Relaxed structures: YSc5N6

Films of YSc5N6 with (100) faces were cut to different thicknesses. Each has the bulk's composition, and bare surfaces. Indices refer to the conventional cell of the ordered crystal (C2/m). On the cubic axes of the simpler crystal in which Sc and Y aren't told apart, (100) is of the type {110}. The in-plane lattice was held at the bulk's, and all atoms relaxed.

The (100) surface of YSc5N6 (C2/m), 4.9 Å film, relaxed in PBE (VASP):
12
Lattice="9.1857 0 0 0 3.2437 0 0 0 16.4263" pbc="T T F"
N 7.211 1.622 6.594
Sc 0.038 1.622 6.726
N 2.332 1.622 6.678
Sc 4.338 1.622 6.673
N 4.482 0 8.106
Sc 2.286 0 8.213
Y 6.879 0 8.213
N 0.091 0 8.32
N 2.241 1.622 9.749
Sc 4.534 1.622 9.701
Sc 0.234 1.622 9.754
N 6.547 1.622 9.832

The (100) surface of YSc5N6 (C2/m), 9.7 Å film, relaxed in PBE (VASP):
24
Lattice="9.1857 0 0 0 3.2437 0 0 0 21.2879" pbc="T T F"
N 7.178 1.622 6.566
Sc 0.039 1.622 6.736
Sc 4.336 1.622 6.728
N 2.323 1.622 6.779
Y 6.877 0 8.03
N 0.074 0 8.149
N 4.496 0 8.063
Sc 2.245 0 8.193
N 2.3 1.622 9.94
Sc 4.566 1.622 9.909
N 6.864 1.622 9.946
Sc 9.168 1.622 9.904
N 4.559 0 11.348
N 9.18 0 11.342
Sc 2.293 0 11.379
Sc 6.876 0 11.384
Sc 4.614 1.622 13.095
N 6.785 1.622 13.139
N 2.363 1.622 13.225
Y 9.167 1.622 13.258
N 4.536 0 14.509
Sc 2.523 0 14.56
Sc 6.82 0 14.552
N 8.866 0 14.722

The (100) surface of YSc5N6 (C2/m), 14.6 Å film, relaxed in PBE (VASP):
36
Lattice="9.1857 0 0 0 3.2437 0 0 0 26.1496" pbc="T T F"
N 7.205 1.622 6.552
Sc 0.051 1.622 6.725
Sc 4.312 1.622 6.725
N 2.319 1.622 6.763
Y 6.873 0 8.022
N 4.494 0 8.078
N 0.073 0 8.166
Sc 2.246 0 8.222
N 2.317 1.622 9.891
Sc 4.552 1.622 9.892
N 6.853 1.622 9.916
Sc 9.161 1.622 9.855
Sc 2.312 0 11.438
N 4.571 0 11.417
Sc 6.829 0 11.412
N 9.176 0 11.353
N 2.35 1.622 13.064
Sc 4.572 1.622 13.075
N 6.794 1.622 13.085
Y 9.165 1.622 13.075
Sc 2.315 0 14.738
N 4.574 0 14.732
Sc 6.833 0 14.711
N 9.154 0 14.797
N 2.292 1.622 16.234
Sc 4.593 1.622 16.258
N 6.827 1.622 16.258
Sc 9.17 1.622 16.294
Sc 6.899 0 17.927
N 9.072 0 17.984
Y 2.272 0 18.127
N 4.651 0 18.071
Sc 4.833 1.622 19.425
N 6.825 1.622 19.386
Sc 9.094 1.622 19.425
N 1.939 1.622 19.598
